Relaxed structures: NiAl

One point defect at a time was put into NiAl: Ni vacancy (next to 12 Ni); Al-on-Ni antisite (next to 3 Al and 9 Ni); O interstitial. The perfect cell has 54 atoms. Its lattice was held, and the atoms relaxed.

NiAl (P-3m1), relaxed in r2SCAN:
{"group": "P-3m1", "cell": {"a": 2.678, "c": 12.313}, "sites": [["Al", "1b", 0, 0, 0.5], ["Al", "2d", "1/3", "2/3", 0.3082], ["Ni", "1a", 0, 0, 0], ["Ni", "2d", "1/3", "2/3", 0.8429]]}

A neutral Ni vacancy (next to 12 Ni) in NiAl (P-3m1), 54-atom cell, spin-polarized, relaxed in r2SCAN:
{"group": "R-3m", "cell": {"a": 8.034, "c": 36.938}, "sites": [["Al", "3b", 0, 0, 0.5], ["Al", "6c", 0, 0, 0.1663], ["Al", "18g", 0, 0.3335, 0.5], ["Al", "18h", 0.1092, 0.5546, 0.4362], ["Al", "18h", 0.1108, 0.2216, 0.1023], ["Al", "18h", 0.1111, 0.2221, 0.4362], ["Ni", "6c", 0, 0, 0.3333], ["Ni", "18f", 0, 0.3441, 0], ["Ni", "18h", 0.1099, 0.2197, 0.2807], ["Ni", "18h", 0.11, 0.555, 0.2812], ["Ni", "18h", 0.1104, 0.2208, 0.9494]]}

A neutral Ni vacancy (next to 12 Ni) in NiAl (P-3m1), 54-atom cell, spin-polarized, relaxed in PBEsol:
{"group": "R-3m", "cell": {"a": 8.025, "c": 37.019}, "sites": [["Al", "3b", 0, 0, 0.5], ["Al", "6c", 0, 0, 0.1664], ["Al", "18g", 0, 0.3336, 0.5], ["Al", "18h", 0.1094, 0.5547, 0.4352], ["Al", "18h", 0.1106, 0.2213, 0.1014], ["Al", "18h", 0.111, 0.222, 0.4355], ["Ni", "6c", 0, 0, 0.3332], ["Ni", "18f", 0, 0.3419, 0], ["Ni", "18h", 0.1096, 0.5548, 0.2819], ["Ni", "18h", 0.1107, 0.2213, 0.9498], ["Ni", "18h", 0.1107, 0.2215, 0.2813]]}

A neutral Al-on-Ni antisite (next to 3 Al and 9 Ni) in NiAl (P-3m1), 54-atom cell, spin-polarized, relaxed in r2SCAN:
{"group": "R3m", "cell": {"a": 8.034, "c": 36.938}, "sites": [["Al", "3a", 0, 0, 0.0665], ["Al", "3a", 0, 0, 0.2138], ["Al", "3a", 0, 0, 0.5473], ["Al", "3a", 0, 0, 0.8818], ["Al", "9b", 0.11, 0.555, 0.6727], ["Al", "9b", 0.1108, 0.5554, 0.3413], ["Al", "9b", 0.111, 0.2221, 0.3412], ["Al", "9b", 0.2216, 0.1108, 0.2773], ["Al", "9b", 0.2218, 0.4435, 0.6105], ["Al", "9b", 0.2221, 0.111, 0.6111], ["Al", "18c", 0.0003, 0.3334, 0.2141], ["Ni", "3a", 0, 0, 0.3921], ["Ni", "3a", 0, 0, 0.725], ["Ni", "9b", 0.1086, 0.2172, 0.831], ["Ni", "9b", 0.1103, 0.5552, 0.1635], ["Ni", "9b", 0.1111, 0.2222, 0.1632], ["Ni", "9b", 0.2136, 0.4271, 0.7792], ["Ni", "9b", 0.2196, 0.1098, 0.4443], ["Ni", "9b", 0.2207, 0.1104, 0.7776], ["Ni", "18c", 0.0018, 0.3301, 0.0583]]}

A neutral Al-on-Ni antisite (next to 3 Al and 9 Ni) in NiAl (P-3m1), 54-atom cell, spin-polarized, relaxed in PBEsol:
{"group": "R3m", "cell": {"a": 8.025, "c": 37.019}, "sites": [["Al", "3a", 0, 0, 0.2131], ["Al", "3a", 0, 0, 0.5479], ["Al", "3a", 0, 0, 0.7341], ["Al", "3a", 0, 0, 0.8797], ["Al", "9b", 0.1106, 0.5553, 0.3402], ["Al", "9b", 0.111, 0.222, 0.0087], ["Al", "9b", 0.111, 0.5555, 0.0087], ["Al", "9b", 0.2216, 0.4433, 0.2771], ["Al", "9b", 0.2216, 0.1108, 0.9439], ["Al", "9b", 0.222, 0.111, 0.2778], ["Al", "18c", 0.0002, 0.3334, 0.88], ["Ni", "3a", 0, 0, 0.0589], ["Ni", "3a", 0, 0, 0.3924], ["Ni", "9b", 0.1079, 0.2158, 0.4973], ["Ni", "9b", 0.1106, 0.5553, 0.8295], ["Ni", "9b", 0.1106, 0.5553, 0.4963], ["Ni", "9b", 0.2132, 0.4264, 0.4459], ["Ni", "9b", 0.2218, 0.1109, 0.1109], ["Ni", "9b", 0.2219, 0.111, 0.4442], ["Ni", "18c", 0.0017, 0.3305, 0.7254]]}

A neutral O interstitial in NiAl (P-3m1), 54-atom cell, spin-polarized, relaxed in r2SCAN:
{"group": "R3m", "cell": {"a": 8.034, "c": 36.938}, "sites": [["Al", "3a", 0, 0, 0.215], ["Al", "3a", 0, 0, 0.5429], ["Al", "3a", 0, 0, 0.8811], ["Al", "9b", 0.1105, 0.221, 0.3434], ["Al", "9b", 0.1109, 0.2219, 0.6759], ["Al", "9b", 0.111, 0.2221, 0.0093], ["Al", "9b", 0.2154, 0.4307, 0.2813], ["Al", "9b", 0.2205, 0.1102, 0.9455], ["Al", "9b", 0.2219, 0.4439, 0.9451], ["Al", "18c", 0.0001, 0.3361, 0.5477], ["Ni", "3a", 0, 0, 0.0603], ["Ni", "3a", 0, 0, 0.3941], ["Ni", "3a", 0, 0, 0.7266], ["Ni", "9b", 0.1045, 0.5522, 0.1634], ["Ni", "9b", 0.1098, 0.2197, 0.1638], ["Ni", "9b", 0.1106, 0.2213, 0.8303], ["Ni", "9b", 0.2211, 0.4423, 0.1119], ["Ni", "9b", 0.2212, 0.1106, 0.7783], ["Ni", "9b", 0.222, 0.4441, 0.7786], ["Ni", "18c", 0.0009, 0.3334, 0.7266], ["O", "3a", 0, 0, 0.5927]]}

A neutral O interstitial in NiAl (P-3m1), 54-atom cell, spin-polarized, relaxed in PBEsol:
{"group": "R3m", "cell": {"a": 8.025, "c": 37.019}, "sites": [["Al", "3a", 0, 0, 0.2144], ["Al", "3a", 0, 0, 0.5419], ["Al", "3a", 0, 0, 0.8804], ["Al", "9b", 0.1104, 0.2208, 0.3443], ["Al", "9b", 0.111, 0.2219, 0.6765], ["Al", "9b", 0.1111, 0.2221, 0.0102], ["Al", "9b", 0.2153, 0.4306, 0.2817], ["Al", "9b", 0.2209, 0.1105, 0.9455], ["Al", "9b", 0.2218, 0.4437, 0.9452], ["Al", "18c", 0.0002, 0.336, 0.5472], ["Ni", "3a", 0, 0, 0.0606], ["Ni", "3a", 0, 0, 0.3944], ["Ni", "3a", 0, 0, 0.7266], ["Ni", "9b", 0.1019, 0.551, 0.1632], ["Ni", "9b", 0.1099, 0.2198, 0.1637], ["Ni", "9b", 0.1108, 0.2215, 0.8301], ["Ni", "9b", 0.2202, 0.1101, 0.7782], ["Ni", "9b", 0.2215, 0.443, 0.1121], ["Ni", "9b", 0.2219, 0.4439, 0.7787], ["Ni", "18c", 0.0013, 0.3336, 0.7269], ["O", "3a", 0, 0, 0.5921]]}
